Crystal record: CaCu2Au3 (P6/mmm)

CaCu2Au3 was derived from CaCu2Zn3 (P6/mmm) by replacing Zn by Au.

Method
The geometry is from r2SCAN (our DFT code, 500 eV cutoff) under symmetry constraints. Values from PBEsol (our DFT code) follow a separate relaxation.

Computing times, on virtual CPUs of a shared AMD EPYC server
Method | k-points | One run
r2SCAN (our DFT code) | 9×9×10 | 53 s on 1 CPU
PBEsol (our DFT code) | 9×9×10 | 30 s on 1 CPU
r2SCAN+SOC (our DFT code) | 9×9×10 | 1.8 min on 6 CPUs
HSE06 (our DFT code) | 7×7×8 | 50 s on 6 CPUs
HISS (our DFT code) | 7×7×8 | 52 s on 6 CPUs
One run is the wall time to compute the 6-atom cell from scratch, at fixed geometry with those k-points, plus any analysis of its bands, orbitals and charges, which differs between methods.

The plasma energy is the unscreened one, from the bands' slopes on the Fermi surface, which was sampled on a fine grid of its own, and not on the k-mesh. It is not the plasmon's energy, which is shifted by transitions between bands. Among metals that have been measured, Drude fits to optical data mostly come within 10% of such values for simple and noble metals. They are up to about 40% lower for transition metals and their compounds, and lower still for strongly correlated ones. The mean over directions is a root mean square. Spin-orbit coupling can matter with Au: in tests on metals with 5d elements, it lowered the plasma energy by 5% typically and 17% at most. The product ρλ of resistivity and mean free path follows from the Fermi surface alone, which was sampled on a fine grid of its own, and not on the k-mesh. It assumes one mean free path λ for all electrons, and gives neither ρ nor λ by itself. The smaller it is, the less resistivity a thin film's or wire's surfaces add. As a guide to real films it is rough: among metals that have been measured, fits to resistivity against thickness match it for some, and are larger for most, at times tenfold. The mean over directions is a harmonic one. Spin-orbit coupling can matter with Au: in tests on W and Pt, it raised ρλ by 10 to 25%.

Structure
The crystal is hexagonal (P6/mmm). Its primitive cell in fractional coordinates:
a, b, c = 5.55, 5.55, 4.143 Å; α, β, γ = 90°, 90°, 120°
Ca 0 0 0
Cu 0.3333 0.6667 0
Cu 0.6667 0.3333 0
Au 0.5 0 0.5
Au 0.5 0.5 0.5
Au 0 0.5 0.5

Stability
At 0 K, PBEsol in the program VASP finds no imaginary vibration at the zone centre, though the machine-learned potential PET-OMAD-S finds a vibration that is very soft or unstable.

Properties
Formation energy (eV/atom): r2SCAN gives −0.349, PBEsol gives −0.323
Volume per atom (Å³): r2SCAN gives 18.42, PBEsol gives 17.99
Drude plasma energy (mean over directions), in eV: r2SCAN gives 6.11, PBEsol gives 5.60
Resistivity times mean free path, ρλ (mean over directions), in 10⁻¹⁶ Ω m²: r2SCAN gives 11.4, PBEsol gives 13.2

It has no band gap in r2SCAN. It has none in HSE06 or HISS either. Local-orbital vdW-DF2 in the program SIESTA disagrees on the volume per atom, giving 21.21 Å³. GAM in the program VASP disagrees on the formation energy, giving −0.114 eV/atom.